Relaxed structures: AgScGeO4

In AgScGeO4, every Ge atom was replaced by Sn or Pb. Each began in the structure of AgScGeO4, and the atoms and the lattice relaxed within its symmetry.

AgScGeO4 (I-4), relaxed in HSE06 (our DFT code):
{"group": "I-4", "cell": {"a": 5.28, "c": 8.315}, "sites": [["Ag", "2a", 0, 0, 0], ["Ge", "2d", 0, 0.5, 0.75], ["O", "8g", 0.1513, 0.2771, 0.6278], ["Sc", "2b", 0, 0, 0.5]]}

AgScGeO4 (I-4), relaxed in PBEsol (GPAW):
{"group": "I-4", "cell": {"a": 5.187, "c": 8.378}, "sites": [["Ag", "2a", 0, 0, 0], ["Ge", "2d", 0, 0.5, 0.75], ["O", "8g", 0.1646, 0.2746, 0.6277], ["Sc", "2b", 0, 0, 0.5]]}

AgScGeO4 (I-4), relaxed in MS1 (VASP):
{"group": "I-4", "cell": {"a": 5.287, "c": 8.359}, "sites": [["Ag", "2a", 0, 0, 0], ["Ge", "2d", 0, 0.5, 0.75], ["O", "8g", 0.1555, 0.2789, 0.6286], ["Sc", "2b", 0, 0, 0.5]]}

AgScGeO4 (I-4), relaxed in WC (SIESTA):
{"group": "I-4", "cell": {"a": 5.227, "c": 8.258}, "sites": [["Ag", "2a", 0, 0, 0], ["Ge", "2d", 0, 0.5, 0.75], ["O", "8g", 0.1661, 0.2727, 0.6286], ["Sc", "2b", 0, 0, 0.5]]}

AgScSnO4 (I-4), relaxed in PBEsol (GPAW):
{"group": "I-4", "cell": {"a": 5.107, "c": 9.4}, "sites": [["Ag", "2a", 0, 0, 0], ["O", "8g", 0.1797, 0.2597, 0.6211], ["Sc", "2b", 0, 0, 0.5], ["Sn", "2d", 0, 0.5, 0.75]]}

AgScSnO4 (I-4), relaxed in MS1 (VASP):
{"group": "I-4", "cell": {"a": 5.246, "c": 9.38}, "sites": [["Ag", "2a", 0, 0, 0], ["O", "8g", 0.1742, 0.2622, 0.6205], ["Sc", "2b", 0, 0, 0.5], ["Sn", "2d", 0, 0.5, 0.75]]}

AgScSnO4 (I-4), relaxed in WC (SIESTA):
{"group": "I-4", "cell": {"a": 5.128, "c": 9.401}, "sites": [["Ag", "2a", 0, 0, 0], ["O", "8g", 0.1846, 0.255, 0.6215], ["Sc", "2b", 0, 0, 0.5], ["Sn", "2d", 0, 0.5, 0.75]]}

AgScPbO4 (I-4), relaxed in PBEsol (GPAW) (doubtful: it relaxed to a cell whose proportions differ from the given one's by over 8%):
{"group": "I-4", "cell": {"a": 5.006, "c": 10.115}, "sites": [["Ag", "2a", 0, 0, 0], ["O", "8g", 0.1914, 0.2536, 0.6165], ["Pb", "2d", 0, 0.5, 0.75], ["Sc", "2b", 0, 0, 0.5]]}

AgScPbO4 (I-4), relaxed in r2SCAN (our DFT code):
{"group": "I-4", "cell": {"a": 5.125, "c": 9.931}, "sites": [["Ag", "2a", 0, 0, 0], ["O", "8g", 0.1851, 0.2548, 0.6159], ["Pb", "2d", 0, 0.5, 0.75], ["Sc", "2b", 0, 0, 0.5]]}

AgScPbO4 (I-4), relaxed in MS1 (VASP):
{"group": "I-4", "cell": {"a": 5.183, "c": 9.985}, "sites": [["Ag", "2a", 0, 0, 0], ["O", "8g", 0.1861, 0.2565, 0.6154], ["Pb", "2d", 0, 0.5, 0.75], ["Sc", "2b", 0, 0, 0.5]]}

AgScPbO4 (I-4), relaxed in WC (SIESTA) (doubtful: it relaxed to a cell whose proportions differ from the given one's by over 8%):
{"group": "I-4", "cell": {"a": 4.979, "c": 10.274}, "sites": [["Ag", "2a", 0, 0, 0], ["O", "8g", 0.1996, 0.2469, 0.6167], ["Pb", "2d", 0, 0.5, 0.75], ["Sc", "2b", 0, 0, 0.5]]}

AgScPbO4 (I-4), held on the lattice of AgScGeO4, relaxed in HSE06 (our DFT code):
{"group": "I-4", "cell": {"a": 5.279, "c": 8.321}, "sites": [["Ag", "2a", 0, 0, 0], ["O", "8g", 0.202, 0.2422, 0.6232], ["Pb", "2d", 0, 0.5, 0.75], ["Sc", "2b", 0, 0, 0.5]]}

AgScPbO4 (I-4), held on the lattice of AgScGeO4, relaxed in PBEsol (GPAW):
{"group": "I-4", "cell": {"a": 5.187, "c": 8.378}, "sites": [["Ag", "2a", 0, 0, 0], ["O", "8g", 0.2142, 0.2365, 0.6252], ["Pb", "2d", 0, 0.5, 0.75], ["Sc", "2b", 0, 0, 0.5]]}

AgScPbO4 (I-4), held on the lattice of AgScGeO4, relaxed in r2SCAN (our DFT code):
{"group": "I-4", "cell": {"a": 5.255, "c": 8.256}, "sites": [["Ag", "2a", 0, 0, 0], ["O", "8g", 0.2105, 0.2367, 0.626], ["Pb", "2d", 0, 0.5, 0.75], ["Sc", "2b", 0, 0, 0.5]]}

AgScPbO4 (I-4), held on the lattice of AgScGeO4, relaxed in MS1 (VASP):
{"group": "I-4", "cell": {"a": 5.287, "c": 8.358}, "sites": [["Ag", "2a", 0, 0, 0], ["O", "8g", 0.2117, 0.2388, 0.625], ["Pb", "2d", 0, 0.5, 0.75], ["Sc", "2b", 0, 0, 0.5]]}

AgScPbO4 (I-4), held on the lattice of AgScGeO4, relaxed in WC (SIESTA):
{"group": "I-4", "cell": {"a": 5.227, "c": 8.258}, "sites": [["Ag", "2a", 0, 0, 0], ["O", "8g", 0.2214, 0.229, 0.6269], ["Pb", "2d", 0, 0.5, 0.75], ["Sc", "2b", 0, 0, 0.5]]}
